Relaxed structures: SiO2

In SiO2, every Si atom was replaced by Ti, Ge or Sn. Each began in the structure of SiO2, and the atoms and the lattice relaxed within its symmetry.

SiO2 (P6222), unstable to distortion according to a learned potential, relaxed in vdW-DF-cx (SIESTA):
{"group": "P6_222", "cell": {"a": 5.084, "c": 5.585}, "sites": [["O", "6j", 0.2028, 0.4056, 0.5], ["Si", "3c", 0, 0.5, "2/3"]]}

TiO2 (P6222), relaxed in vdW-DF-cx (SIESTA):
{"group": "P6_222", "cell": {"a": 5.693, "c": 6.291}, "sites": [["O", "6j", 0.2097, 0.4194, 0.5], ["Ti", "3c", 0, 0.5, "2/3"]]}

GeO2 (P6222), unstable to distortion according to a learned potential, relaxed in vdW-DF-cx (SIESTA):
{"group": "P6_222", "cell": {"a": 5.368, "c": 5.991}, "sites": [["Ge", "3c", 0, 0.5, "2/3"], ["O", "6j", 0.1881, 0.3762, 0.5]]}

SnO2 (P6222), unstable to distortion according to a learned potential, relaxed in LDA (GPAW):
{"group": "P6_222", "cell": {"a": 5.902, "c": 6.518}, "sites": [["O", "6j", 0.1984, 0.3969, 0.5], ["Sn", "3c", 0, 0.5, "2/3"]]}

SnO2 (P6222), unstable to distortion according to a learned potential, relaxed in vdW-DF-cx (SIESTA):
{"group": "P6_222", "cell": {"a": 5.903, "c": 6.728}, "sites": [["O", "6j", 0.1829, 0.3658, 0.5], ["Sn", "3c", 0, 0.5, "2/3"]]}
